Relaxed structures from a DFT study of C on Sb's site in AlSb (F-43m)

They can include metastable forms and reference structures, such as a clean host or a free molecule. Learned potentials proposed many of the starting structures, and made any amorphous part.

A periodic cell (Al27CSb26, charge -1), relaxed in r2SCAN+rVV10:
54
Lattice="9.2372 0 -9.2372 0 9.2372 -9.2372 9.2372 9.2372 0" pbc="T T T"
Al 15.398 15.407 -18.458
Al 9.589 9.583 -18.115
Al 11.977 11.965 -18.139
Sb 13.768 13.769 -16.991
Sb 17.026 17.028 -16.954
C 10.787 10.793 -16.94
Al 11.96 9.578 -15.749
Al 9.58 11.953 -15.745
Al 9.227 6.181 -15.382
Al 6.185 9.231 -15.382
Al 15.358 12.327 -15.395
Al 12.322 15.35 -15.393
Sb 13.762 10.739 -13.955
Sb 10.719 13.769 -13.951
Sb 10.801 7.788 -13.945
Sb 7.781 10.816 -13.941
Sb 16.935 13.846 -13.858
Sb 13.851 16.929 -13.864
Al 12.319 12.327 -12.361
Al 9.235 3.092 -12.279
Al 12.305 6.17 -12.314
Al 3.096 9.227 -12.289
Al 9.225 9.23 -12.345
Al 15.398 9.273 -12.316
Al 6.16 12.313 -12.311
Al 9.261 15.409 -12.315
Al 15.395 15.389 -12.319
Sb 7.704 7.691 -10.777
Sb 13.859 7.715 -10.775
Sb 10.779 10.781 -10.799
Sb 13.855 13.845 -10.78
Sb 7.706 13.867 -10.772
Sb 10.828 4.536 -10.689
Sb 17.03 10.746 -10.68
Sb 4.535 10.81 -10.688
Sb 10.756 17.033 -10.68
Al 6.137 9.227 -9.251
Al 6.195 3.092 -9.24
Al 9.233 6.117 -9.242
Al 3.095 6.182 -9.249
Al 12.308 9.248 -9.228
Al 9.248 12.311 -9.232
Sb 10.779 7.68 -7.697
Sb 4.526 7.796 -7.675
Sb 7.683 10.781 -7.698
Sb 13.875 10.782 -7.698
Sb 10.779 13.878 -7.698
Sb 7.788 4.532 -7.646
Al 6.161 6.173 -6.175
Al 9.25 9.248 -6.166
Al 12.312 12.313 -6.163
Sb 4.619 4.629 -4.622
Sb 7.702 7.714 -4.617
Sb 10.78 10.781 -4.598

A periodic cell (Al27CSb26, charge +1), relaxed in r2SCAN+rVV10:
54
Lattice="9.2372 0 -9.2372 0 9.2372 -9.2372 9.2372 9.2372 0" pbc="T T T"
Sb 16.964 16.94 -16.893
Sb 13.226 13.202 -16.65
C 11.439 11.436 -16.577
Al 12.216 9.812 -15.636
Al 9.822 12.206 -15.63
Al 12.221 15.346 -15.345
Sb 10.846 7.903 -14.003
Sb 7.884 10.862 -14.009
Sb 16.89 13.896 -13.93
Sb 13.895 16.887 -13.946
Sb 13.85 10.768 -13.721
Sb 10.751 13.851 -13.717
Al 9.251 9.271 -12.362
Al 6.168 6.175 -12.319
Al 15.371 9.171 -12.269
Al 12.365 12.368 -12.192
Sb 4.556 10.714 -10.852
Sb 10.749 4.557 -10.831
Sb 7.728 7.716 -10.825
Sb 13.74 7.656 -10.765
Sb 10.775 10.784 -10.753
Sb 16.897 10.859 -10.817
Sb 10.837 16.891 -10.809
Sb 7.631 13.73 -10.742
Sb 13.919 13.92 -10.689
Al 9.224 6.126 -9.298
Al 6.144 9.221 -9.305
Al 2.696 11.91 -9.253
Al 12.283 9.252 -9.187
Al 9.254 12.287 -9.174
Al 6.214 3.14 -9.149
Al 3.135 6.208 -9.15
Sb 10.753 7.653 -7.716
Sb 7.656 10.748 -7.71
Sb 13.878 10.78 -7.709
Sb 10.794 13.868 -7.697
Sb 7.873 4.563 -7.624
Sb 4.567 7.873 -7.647
Al 6.175 6.178 -6.209
Al 9.206 9.198 -6.19
Al 12.315 12.295 -6.179
Al 6.196 0.071 -6.142
Al 0.086 6.18 -6.127
Al 6.125 12.224 -6.099
Sb 4.62 4.633 -4.684
Sb 10.748 10.746 -4.679
Sb 7.677 7.687 -4.597
Al 6.139 3.031 -3.199
Al 3.026 6.158 -3.195
Al 12.32 9.184 -3.205
Al 9.211 12.332 -3.192
Al 9.142 6.136 -3.021
Al 9.024 9.037 -0.298
Al 6.321 6.342 -0.209

A periodic cell (Al27CSb26, charge -3), relaxed in r2SCAN+rVV10:
54
Lattice="9.2372 0 -9.2372 0 9.2372 -9.2372 9.2372 9.2372 0" pbc="T T T"
Al 15.393 15.398 -18.444
Al 9.583 9.563 -18.116
Al 11.94 11.822 -18.113
Sb 13.74 13.744 -17.038
Sb 17.011 17.033 -16.977
C 10.769 10.713 -16.946
Al 11.945 9.569 -15.784
Al 9.579 11.823 -15.795
Al 9.222 6.199 -15.39
Al 6.2 9.242 -15.364
Al 15.337 12.336 -15.415
Al 12.315 15.32 -15.403
Sb 10.811 7.806 -13.958
Sb 13.754 10.734 -13.962
Sb 7.788 10.866 -13.959
Sb 10.674 13.743 -13.986
Sb 16.937 13.843 -13.866
Sb 13.84 16.923 -13.867
Al 9.199 9.241 -12.377
Al 12.298 12.339 -12.384
Al 9.247 3.101 -12.262
Al 12.257 6.16 -12.332
Al 3.114 9.243 -12.264
Al 15.389 9.285 -12.325
Al 6.146 12.244 -12.331
Al 9.273 15.398 -12.326
Al 15.392 15.388 -12.322
Sb 7.707 7.684 -10.774
Sb 13.853 7.697 -10.796
Sb 10.763 10.781 -10.805
Sb 13.845 13.845 -10.78
Sb 7.675 13.869 -10.806
Sb 10.868 4.505 -10.661
Sb 17.021 10.737 -10.688
Sb 4.525 10.867 -10.68
Sb 10.734 17.032 -10.696
Al 3.089 6.201 -9.252
Al 6.11 9.241 -9.275
Al 9.225 12.334 -9.257
Al 6.208 3.103 -9.229
Al 9.235 6.082 -9.238
Al 12.312 9.244 -9.247
Sb 10.774 7.684 -7.702
Sb 4.524 7.807 -7.667
Sb 7.681 10.781 -7.712
Sb 13.868 10.78 -7.696
Sb 10.774 13.877 -7.704
Sb 7.805 4.509 -7.607
Al 3.084 3.093 -6.153
Al 6.139 6.162 -6.218
Al 9.235 9.244 -6.159
Sb 4.625 4.639 -4.611
Sb 7.681 7.697 -4.624
Sb 10.783 10.78 -4.601

A periodic cell (Al27CSb26, charge -2, atomic moments summing to 0.3 μB), relaxed in r2SCAN+rVV10:
54
Lattice="9.2372 0 -9.2372 0 9.2372 -9.2372 9.2372 9.2372 0" pbc="T T T"
Al 15.405 15.409 -18.448
Al 9.59 9.574 -18.118
Al 11.971 11.899 -18.132
Sb 13.758 13.764 -17.022
Sb 17.026 17.037 -16.961
C 10.778 10.762 -16.937
Al 11.961 9.575 -15.759
Al 9.576 11.896 -15.75
Al 9.23 6.192 -15.381
Al 6.201 9.242 -15.366
Al 15.347 12.336 -15.405
Al 12.325 15.336 -15.392
Sb 13.763 10.737 -13.955
Sb 10.693 13.765 -13.962
Sb 10.812 7.803 -13.948
Sb 7.79 10.856 -13.946
Sb 16.937 13.845 -13.859
Sb 13.849 16.932 -13.862
Al 9.211 9.24 -12.361
Al 12.31 12.337 -12.373
Al 9.247 3.103 -12.264
Al 12.287 6.171 -12.321
Al 3.111 9.241 -12.269
Al 15.398 9.282 -12.316
Al 6.156 12.275 -12.319
Al 9.268 15.409 -12.313
Al 15.394 15.389 -12.318
Sb 7.705 7.691 -10.774
Sb 13.859 7.712 -10.78
Sb 10.777 10.783 -10.802
Sb 13.853 13.843 -10.777
Sb 7.693 13.867 -10.787
Sb 10.859 4.529 -10.67
Sb 17.031 10.744 -10.68
Sb 4.535 10.854 -10.681
Sb 10.75 17.035 -10.684
Al 6.122 9.24 -9.263
Al 6.208 3.102 -9.229
Al 9.234 6.103 -9.239
Al 3.097 6.192 -9.247
Al 12.312 9.248 -9.231
Al 9.238 12.32 -9.241
Sb 10.781 7.68 -7.695
Sb 4.531 7.805 -7.665
Sb 7.681 10.783 -7.699
Sb 13.878 10.782 -7.694
Sb 10.778 13.88 -7.699
Sb 7.802 4.527 -7.617
Al 3.08 3.083 -6.156
Al 6.153 6.17 -6.188
Al 9.248 9.249 -6.161
Sb 4.623 4.632 -4.613
Sb 7.697 7.711 -4.619
Sb 10.783 10.783 -4.592

A periodic cell (Al64CSb63, charge -2, atomic moments summing to 0.3 μB), relaxed in r2SCAN+rVV10:
128
Lattice="-12.3163 0 12.3163 0 12.3163 12.3163 -12.3163 12.3163 0" pbc="T T T"
Al -6.141 3.077 3.083
Al -9.242 6.169 3.076
Al -12.322 9.276 3.086
Al -15.348 12.316 3.099
Sb -10.75 10.896 4.503
Sb -13.746 13.909 4.506
Sb -4.599 4.616 4.627
Sb -7.701 7.711 4.617
Al -9.263 9.295 6.097
Al -12.336 12.318 6.109
Al -15.335 15.354 6.109
Al -9.235 3.077 6.177
Al -12.316 6.164 6.169
Al -6.157 6.159 6.161
Al -15.395 9.236 6.161
Al -18.462 12.321 6.174
Sb -7.693 4.617 7.716
Sb -10.756 7.701 7.704
Sb -4.617 7.707 7.701
Sb -13.853 10.786 7.691
Sb -7.704 10.785 7.685
Sb -16.935 13.892 7.698
Sb -10.782 13.857 7.668
Sb -13.856 16.936 7.682
Al -15.389 6.152 9.244
Al -18.472 9.236 9.238
Al -12.323 9.23 9.232
Al -6.159 9.247 9.241
Al -15.409 12.323 9.223
Al -9.248 12.325 9.225
Al -12.315 15.392 9.22
Al -15.393 18.476 9.24
Al -12.31 3.085 9.29
Al -9.253 6.098 9.301
Al -21.533 12.316 9.288
Al -18.529 15.354 9.294
Sb -13.844 7.684 10.789
Sb -7.702 7.695 10.783
Sb -16.94 10.785 10.779
Sb -10.776 10.775 10.775
Sb -4.604 10.784 10.788
Sb -13.861 13.86 10.771
Sb -7.697 13.853 10.777
Sb -16.952 16.934 10.776
Sb -10.779 16.938 10.771
Sb -13.849 20.027 10.783
Sb -10.723 4.497 10.9
Sb -20.124 13.908 10.89
Al -15.345 3.084 12.323
Al -12.317 6.097 12.318
Al -18.466 6.164 12.319
Al -15.4 9.229 12.312
Al -9.245 9.227 12.328
Al -21.547 9.276 12.311
Al -18.521 12.317 12.299
Al -12.321 12.317 12.312
Al -6.145 12.325 12.329
Al -15.41 15.393 12.317
Al -9.235 15.399 12.315
Al -18.534 18.419 12.336
Al -12.309 18.484 12.323
Al -15.328 21.61 12.345
Al -24.277 12.667 12.682
Al -21.9 14.985 12.679
Sb -20.13 16.817 13.804
Sb -16.938 20.02 13.836
Sb -13.74 23.212 13.833
Sb -13.739 4.501 13.908
Sb -16.931 7.701 13.878
Sb -10.775 7.667 13.858
Sb -13.857 10.775 13.857
Sb -7.694 10.775 13.859
Sb -20.128 10.895 13.882
C -23.091 13.842 13.859
Sb -16.962 13.858 13.851
Sb -10.775 13.856 13.858
Sb -4.591 13.857 13.864
Sb -13.86 16.938 13.854
Sb -7.694 16.937 13.861
Sb -10.775 20.039 13.857
Al -21.907 12.666 15.034
Al -24.282 14.986 15.038
Al -15.335 6.1 15.381
Al -12.305 9.227 15.388
Al -18.537 9.294 15.371
Al -15.406 12.326 15.386
Al -9.231 12.314 15.403
Al -18.524 15.403 15.39
Al -12.318 15.4 15.399
Al -21.55 18.412 15.397
Al -15.405 18.482 15.394
Al -18.469 21.544 15.403
Sb -20.128 13.824 16.819
Sb -23.146 16.816 16.814
Sb -13.85 7.695 16.931
Sb -16.947 10.785 16.928
Sb -10.774 10.774 16.942
Sb -13.855 13.854 16.938
Sb -7.692 13.859 16.942
Sb -16.945 16.927 16.925
Sb -10.773 16.937 16.941
Sb -20.024 19.998 16.925
Sb -13.852 20.02 16.932
Sb -16.929 23.099 16.936
Al -18.532 12.34 18.417
Al -21.559 15.402 18.423
Al -24.613 18.417 18.414
Al -15.392 9.246 18.475
Al -12.303 12.326 18.49
Al -15.398 15.398 18.479
Al -18.477 18.47 18.472
Al -21.544 21.543 18.482
Sb -13.846 10.785 20.029
Sb -16.934 13.841 20.015
Sb -10.768 13.857 20.045
Sb -20.024 16.926 20.002
Sb -13.845 16.924 20.028
Sb -23.112 20.019 20.011
Sb -16.933 20.006 20.017
Sb -20.015 23.099 20.023
Al -18.472 15.398 21.55
Al -21.554 18.48 21.543
Al -15.337 12.337 21.613
Al -24.606 21.611 21.619
Sb -16.924 16.925 23.104
Sb -20.018 20.019 23.096
Sb -13.741 13.822 23.21
Sb -23.119 23.213 23.213

A periodic cell (Al64CSb63, charge -1), relaxed in r2SCAN+rVV10:
128
Lattice="-12.3163 0 12.3163 0 12.3163 12.3163 -12.3163 12.3163 0" pbc="T T T"
Al -12.324 9.267 3.085
Al -15.358 12.306 3.088
Sb -10.752 10.884 4.504
Sb -13.745 13.882 4.507
Sb -4.612 4.609 4.615
Sb -7.703 7.703 4.613
Al -9.255 9.289 6.103
Al -12.325 12.305 6.118
Al -15.342 15.376 6.105
Al -12.317 6.156 6.164
Al -6.159 6.155 6.157
Al -3.079 9.238 6.159
Al -18.47 12.31 6.163
Sb -7.702 4.611 7.705
Sb -10.759 7.695 7.698
Sb -4.619 7.697 7.697
Sb -13.851 10.773 7.689
Sb -7.703 10.779 7.689
Sb -16.933 13.867 7.699
Sb -10.78 13.852 7.67
Sb -13.854 16.929 7.691
Al -3.078 6.159 9.238
Al -12.318 9.225 9.234
Al -6.158 9.238 9.238
Al -15.4 12.307 9.232
Al -9.247 12.32 9.226
Al -12.312 15.383 9.226
Al -6.157 15.391 9.232
Al -12.319 3.078 9.28
Al -9.25 6.101 9.291
Al -21.545 12.305 9.276
Al -18.528 15.376 9.29
Sb -13.849 7.681 10.784
Sb -7.702 7.69 10.78
Sb -16.943 10.773 10.781
Sb -10.776 10.771 10.774
Sb -4.61 10.78 10.784
Sb -7.699 13.849 10.775
Sb -13.86 13.853 10.773
Sb -16.942 16.929 10.778
Sb -10.78 16.931 10.774
Sb -13.851 20.022 10.783
Sb -10.738 4.502 10.888
Sb -20.124 13.882 10.888
Al -15.354 3.078 12.315
Al -12.32 6.105 12.314
Al -18.469 6.156 12.316
Al -15.399 9.225 12.315
Al -9.247 9.223 12.324
Al -21.547 9.267 12.31
Al -18.513 12.305 12.308
Al -12.319 12.31 12.313
Al -6.152 12.319 12.325
Al -15.406 15.383 12.321
Al -9.237 15.392 12.313
Al -18.529 18.417 12.328
Al -12.31 18.479 12.322
Al -15.341 21.606 12.335
Al -24.279 12.66 12.671
Al -21.906 15.033 12.667
Sb -20.128 16.818 13.816
Sb -16.935 20.01 13.838
Sb -13.744 23.202 13.833
Sb -13.746 4.5 13.895
Sb -16.935 7.694 13.874
Sb -10.777 7.665 13.856
Sb -13.858 10.77 13.857
Sb -7.699 10.77 13.855
Sb -20.128 10.885 13.881
C -23.093 13.858 13.855
Sb -16.961 13.851 13.853
Sb -10.778 13.852 13.855
Sb -4.594 13.851 13.858
Sb -13.859 16.931 13.853
Sb -7.697 16.931 13.857
Sb -10.777 20.034 13.856
Al -21.909 12.661 15.04
Al -24.282 15.032 15.042
Al -15.342 6.1 15.383
Al -12.308 9.222 15.387
Al -18.53 9.288 15.377
Al -15.405 12.318 15.387
Al -9.237 12.31 15.397
Al -18.519 15.395 15.394
Al -12.319 15.392 15.396
Al -6.149 15.383 15.389
Al -21.55 18.422 15.398
Al -15.403 18.471 15.395
Al -9.245 18.478 15.388
Al -18.473 21.541 15.396
Sb -20.13 13.822 16.819
Sb -23.133 16.819 16.82
Sb -13.853 7.69 16.931
Sb -16.945 10.779 16.929
Sb -10.778 10.77 16.936
Sb -13.858 13.848 16.936
Sb -7.697 13.853 16.937
Sb -16.945 16.921 16.926
Sb -10.775 16.931 16.936
Sb -20.021 19.997 16.928
Sb -13.854 20.014 16.931
Sb -16.929 23.09 16.93
Al -18.531 12.331 18.418
Al -21.555 15.396 18.429
Al -24.622 18.417 18.419
Al -12.308 12.319 18.483
Al -15.4 15.39 18.477
Al -9.245 15.383 18.485
Al -18.477 18.464 18.472
Al -21.554 21.54 18.477
Al -15.397 21.545 18.475
Sb -13.85 10.78 20.024
Sb -16.937 13.836 20.013
Sb -10.775 13.851 20.04
Sb -20.024 16.922 20.003
Sb -13.85 16.922 20.023
Sb -23.113 20.009 20.014
Sb -16.935 20.002 20.014
Sb -20.019 23.09 20.02
Al -21.555 18.472 21.546
Al -15.341 12.33 21.609
Al -15.393 18.464 21.556
Al -18.475 21.545 21.552
Al -24.615 21.606 21.609
Sb -16.928 16.921 23.099
Sb -20.019 20.013 23.096
Sb -13.744 13.82 23.207
Sb -23.117 23.201 23.207

A periodic cell (Al27CSb26, charge -1), relaxed in HSE06:
54
Lattice="9.2372 0 -9.2372 0 9.2372 -9.2372 9.2372 9.2372 0" pbc="T T T"
Al 15.399 15.408 -18.458
Al 9.589 9.581 -18.123
Al 11.978 11.964 -18.135
Sb 13.773 13.775 -16.976
C 10.781 10.792 -16.935
Sb 17.025 17.028 -16.945
Al 11.968 9.578 -15.749
Al 9.578 11.963 -15.741
Al 9.228 6.176 -15.384
Al 6.177 9.229 -15.382
Al 15.366 12.323 -15.397
Al 12.32 15.36 -15.394
Sb 10.792 7.788 -13.945
Sb 7.782 10.799 -13.941
Sb 13.769 10.752 -13.946
Sb 10.739 13.775 -13.942
Sb 16.933 13.847 -13.857
Sb 13.851 16.927 -13.858
Al 9.237 3.089 -12.286
Al 12.303 6.171 -12.315
Al 3.094 9.23 -12.291
Al 9.225 9.227 -12.339
Al 15.398 9.268 -12.315
Al 6.164 12.314 -12.318
Al 12.319 12.325 -12.35
Al 9.254 15.405 -12.317
Al 15.397 15.391 -12.318
Sb 7.699 7.692 -10.774
Sb 13.859 7.711 -10.776
Sb 10.775 10.779 -10.792
Sb 7.703 13.866 -10.773
Sb 13.856 13.851 -10.781
Sb 10.817 4.538 -10.693
Sb 4.542 10.807 -10.696
Sb 17.024 10.759 -10.686
Sb 10.765 17.022 -10.691
Al 6.185 3.091 -9.241
Al 9.235 6.125 -9.243
Al 3.093 6.177 -9.248
Al 6.136 9.23 -9.249
Al 12.311 9.246 -9.232
Al 9.245 12.314 -9.233
Sb 7.782 4.538 -7.664
Sb 10.778 7.689 -7.7
Sb 4.535 7.785 -7.682
Sb 7.689 10.778 -7.701
Sb 13.869 10.781 -7.696
Sb 10.78 13.872 -7.697
Al 6.163 6.168 -6.17
Al 9.247 9.246 -6.163
Al 12.314 12.315 -6.16
Sb 4.617 4.63 -4.618
Sb 7.7 7.713 -4.618
Sb 10.782 10.781 -4.604

A periodic cell (Al27CSb26, charge -2, net moment 1 μB), relaxed in HSE06:
54
Lattice="9.2372 0 -9.2372 0 9.2372 -9.2372 9.2372 9.2372 0" pbc="T T T"
Al 15.402 15.404 -18.45
Al 9.589 9.573 -18.119
Al 11.973 11.892 -18.132
Sb 13.762 13.767 -17.001
Sb 17.019 17.033 -16.953
C 10.779 10.758 -16.936
Al 11.964 9.574 -15.757
Al 9.575 11.891 -15.749
Al 9.23 6.19 -15.384
Al 6.199 9.244 -15.364
Al 15.359 12.333 -15.406
Al 12.323 15.347 -15.392
Sb 10.713 13.767 -13.957
Sb 10.801 7.797 -13.943
Sb 7.787 10.848 -13.944
Sb 13.768 10.754 -13.949
Sb 16.937 13.85 -13.857
Sb 13.851 16.933 -13.86
Al 9.21 9.243 -12.36
Al 12.308 12.334 -12.36
Al 9.247 3.1 -12.274
Al 6.16 6.158 -12.316
Al 12.291 6.168 -12.321
Al 3.113 9.244 -12.272
Al 15.397 9.279 -12.317
Al 6.157 12.267 -12.319
Al 9.266 15.403 -12.314
Sb 7.705 7.697 -10.773
Sb 13.86 7.709 -10.78
Sb 10.77 10.78 -10.794
Sb 13.855 13.85 -10.778
Sb 7.688 13.867 -10.791
Sb 10.844 4.532 -10.679
Sb 4.536 10.847 -10.685
Sb 17.025 10.757 -10.685
Sb 10.759 17.031 -10.692
Al 6.122 9.244 -9.265
Al 6.198 3.099 -9.229
Al 9.233 6.109 -9.24
Al 3.093 6.189 -9.247
Al 12.315 9.249 -9.234
Al 9.235 12.327 -9.244
Sb 10.778 7.689 -7.699
Sb 4.536 7.798 -7.677
Sb 7.689 10.78 -7.706
Sb 13.873 10.781 -7.69
Sb 10.779 13.874 -7.697
Sb 7.793 4.531 -7.632
Al 3.085 3.087 -6.152
Al 6.154 6.168 -6.183
Al 9.245 9.248 -6.159
Sb 4.629 4.631 -4.608
Sb 7.697 7.708 -4.616
Sb 10.787 10.781 -4.598

A periodic cell (Al27CSb26, net moment 1 μB), relaxed in HSE06:
54
Lattice="9.2372 0 -9.2372 0 9.2372 -9.2372 9.2372 9.2372 0" pbc="T T T"
Al 9.587 9.584 -18.124
Al 11.975 11.966 -18.134
Sb 13.771 13.765 -16.976
Sb 17.023 17.018 -16.951
C 10.78 10.789 -16.934
Al 11.968 9.582 -15.748
Al 9.578 11.966 -15.741
Al 9.229 6.185 -15.384
Al 6.183 9.239 -15.38
Al 15.363 12.33 -15.394
Al 12.319 15.367 -15.397
Sb 10.799 7.779 -13.942
Sb 13.768 10.737 -13.948
Sb 7.777 10.807 -13.937
Sb 10.738 13.767 -13.945
Sb 16.934 13.841 -13.857
Sb 13.852 16.92 -13.86
Al 12.32 12.331 -12.354
Al 9.235 3.097 -12.283
Al 6.159 6.159 -12.318
Al 12.301 6.175 -12.311
Al 3.098 9.239 -12.289
Al 9.223 9.237 -12.345
Al 15.398 9.271 -12.316
Al 6.162 12.318 -12.315
Sb 7.701 7.684 -10.775
Sb 13.857 7.707 -10.776
Sb 10.773 10.772 -10.794
Sb 13.855 13.841 -10.781
Sb 7.701 13.866 -10.775
Sb 10.816 4.529 -10.691
Sb 17.025 10.743 -10.686
Sb 4.543 10.809 -10.697
Sb 10.761 17.016 -10.69
Al 6.135 9.238 -9.253
Al 6.19 3.097 -9.242
Al 9.236 6.13 -9.241
Al 3.093 6.185 -9.247
Al 15.394 6.175 -9.219
Al 12.311 9.254 -9.232
Al 9.242 12.326 -9.236
Sb 7.784 4.529 -7.662
Sb 10.776 7.684 -7.699
Sb 4.535 7.78 -7.678
Sb 7.686 10.772 -7.703
Sb 13.871 10.773 -7.694
Sb 10.78 13.865 -7.697
Al 3.081 3.089 -6.157
Al 6.165 6.173 -6.173
Al 9.247 9.255 -6.163
Sb 4.62 4.628 -4.617
Sb 7.702 7.707 -4.619
Sb 10.784 10.774 -4.601
Al 9.258 6.174 -3.083

A periodic cell (Al27CSb26, charge +1), relaxed in HSE06:
54
Lattice="9.2372 0 -9.2372 0 9.2372 -9.2372 9.2372 9.2372 0" pbc="T T T"
Sb 16.955 16.938 -16.884
C 11.436 11.432 -16.581
Sb 13.217 13.19 -16.615
Al 12.228 9.816 -15.636
Al 9.827 12.22 -15.63
Al 15.363 12.21 -15.318
Al 12.211 15.347 -15.329
Sb 10.852 7.909 -14.009
Sb 7.893 10.863 -14.017
Sb 16.893 13.89 -13.923
Sb 13.888 16.89 -13.934
Sb 13.852 10.757 -13.712
Sb 10.743 13.856 -13.707
Al 9.25 9.266 -12.371
Al 6.171 6.175 -12.316
Al 12.364 12.366 -12.198
Sb 10.752 4.56 -10.827
Sb 7.73 7.72 -10.824
Sb 13.728 7.667 -10.777
Sb 4.562 10.723 -10.843
Sb 10.774 10.78 -10.763
Sb 16.89 10.863 -10.819
Sb 7.64 13.721 -10.756
Sb 10.845 16.884 -10.812
Sb 13.917 13.918 -10.695
Al 9.218 6.122 -9.297
Al 6.141 9.217 -9.303
Al 2.703 11.919 -9.25
Al 12.277 9.254 -9.182
Al 9.256 12.28 -9.175
Al 6.213 3.147 -9.149
Al 3.142 6.206 -9.148
Sb 10.749 7.647 -7.714
Sb 7.65 10.749 -7.71
Sb 13.88 10.784 -7.71
Sb 10.793 13.87 -7.698
Sb 7.869 4.564 -7.621
Sb 4.568 7.873 -7.644
Al 6.174 6.177 -6.209
Al 9.207 9.201 -6.192
Al 12.318 12.299 -6.179
Al 6.19 0.073 -6.132
Al 0.088 6.179 -6.12
Sb 4.622 4.633 -4.683
Sb 10.752 10.751 -4.679
Sb 7.679 7.688 -4.605
Al 6.142 3.023 -3.207
Al 3.02 6.157 -3.201
Al 12.322 9.196 -3.195
Al 9.218 12.331 -3.185
Al 9.138 6.143 -3.02
Al 6.142 9.164 -3.031
Al 6.351 6.372 -0.258
Al 8.988 8.999 -0.334

A periodic cell (Al27CSb26, charge -3), relaxed in HSE06:
54
Lattice="9.2372 0 -9.2372 0 9.2372 -9.2372 9.2372 9.2372 0" pbc="T T T"
Al 15.398 15.398 -18.449
Al 9.58 9.562 -18.118
Al 11.943 11.818 -18.113
Sb 13.741 13.752 -17.048
Sb 17.011 17.033 -16.973
C 10.768 10.71 -16.947
Al 11.947 9.568 -15.783
Al 9.579 11.819 -15.793
Al 9.223 6.202 -15.386
Al 6.207 9.246 -15.36
Al 15.328 12.342 -15.417
Al 12.319 15.312 -15.397
Sb 10.811 7.808 -13.954
Sb 13.759 10.732 -13.957
Sb 7.79 10.877 -13.96
Sb 10.663 13.749 -13.983
Sb 16.935 13.84 -13.864
Sb 13.841 16.928 -13.869
Al 9.194 9.246 -12.383
Al 12.297 12.343 -12.392
Al 9.25 3.108 -12.255
Al 12.263 6.158 -12.336
Al 3.119 9.245 -12.26
Al 15.389 9.272 -12.324
Al 6.146 12.236 -12.33
Al 9.268 15.397 -12.32
Al 15.391 15.389 -12.322
Sb 7.706 7.689 -10.775
Sb 13.845 7.697 -10.788
Sb 10.767 10.781 -10.813
Sb 13.846 13.841 -10.782
Sb 7.675 13.861 -10.806
Sb 10.878 4.511 -10.662
Sb 17.017 10.738 -10.694
Sb 4.523 10.875 -10.679
Sb 10.737 17.034 -10.698
Al 3.091 6.203 -9.254
Al 6.103 9.246 -9.28
Al 9.225 12.327 -9.256
Al 6.215 3.108 -9.227
Al 9.228 6.074 -9.244
Al 12.306 9.245 -9.239
Sb 10.774 7.667 -7.703
Sb 4.528 7.809 -7.668
Sb 7.672 10.782 -7.708
Sb 13.875 10.781 -7.698
Sb 10.772 13.879 -7.706
Sb 7.804 4.514 -7.598
Al 3.08 3.088 -6.155
Al 6.135 6.16 -6.212
Al 9.241 9.244 -6.167
Sb 4.625 4.628 -4.611
Sb 7.688 7.698 -4.631
Sb 10.78 10.779 -4.594

A periodic cell (Al27CSb26, charge -1), relaxed in DD-RSH-CAM:
54
Lattice="9.2372 0 -9.2372 0 9.2372 -9.2372 9.2372 9.2372 0" pbc="T T T"
Al 15.399 15.408 -18.458
Al 9.59 9.581 -18.122
Al 11.977 11.963 -18.134
Sb 13.772 13.774 -16.98
C 10.782 10.792 -16.935
Sb 17.026 17.03 -16.947
Al 11.967 9.579 -15.75
Al 9.579 11.961 -15.742
Al 9.227 6.176 -15.383
Al 6.178 9.229 -15.381
Al 15.365 12.323 -15.397
Al 12.32 15.358 -15.394
Sb 10.794 7.789 -13.946
Sb 13.767 10.75 -13.948
Sb 7.782 10.802 -13.942
Sb 10.735 13.775 -13.943
Sb 16.933 13.847 -13.857
Sb 13.85 16.927 -13.858
Al 12.319 12.326 -12.351
Al 9.237 3.09 -12.285
Al 12.303 6.171 -12.315
Al 3.095 9.23 -12.291
Al 9.225 9.227 -12.34
Al 15.398 9.269 -12.315
Al 6.164 12.314 -12.318
Al 9.254 15.406 -12.317
Al 15.396 15.39 -12.318
Sb 7.699 7.692 -10.773
Sb 13.859 7.712 -10.776
Sb 10.776 10.78 -10.793
Sb 7.703 13.866 -10.773
Sb 13.856 13.851 -10.781
Sb 10.82 4.537 -10.692
Sb 4.541 10.81 -10.695
Sb 17.025 10.756 -10.685
Sb 10.763 17.024 -10.689
Al 6.187 3.091 -9.241
Al 9.235 6.123 -9.243
Al 3.093 6.178 -9.248
Al 6.135 9.23 -9.249
Al 12.311 9.246 -9.232
Al 9.245 12.314 -9.233
Sb 7.784 4.537 -7.661
Sb 10.778 7.687 -7.7
Sb 4.534 7.787 -7.68
Sb 7.688 10.779 -7.701
Sb 13.87 10.781 -7.696
Sb 10.78 13.873 -7.697
Al 6.162 6.168 -6.17
Al 9.248 9.246 -6.164
Al 12.314 12.315 -6.16
Sb 4.617 4.63 -4.619
Sb 7.7 7.713 -4.618
Sb 10.782 10.781 -4.603
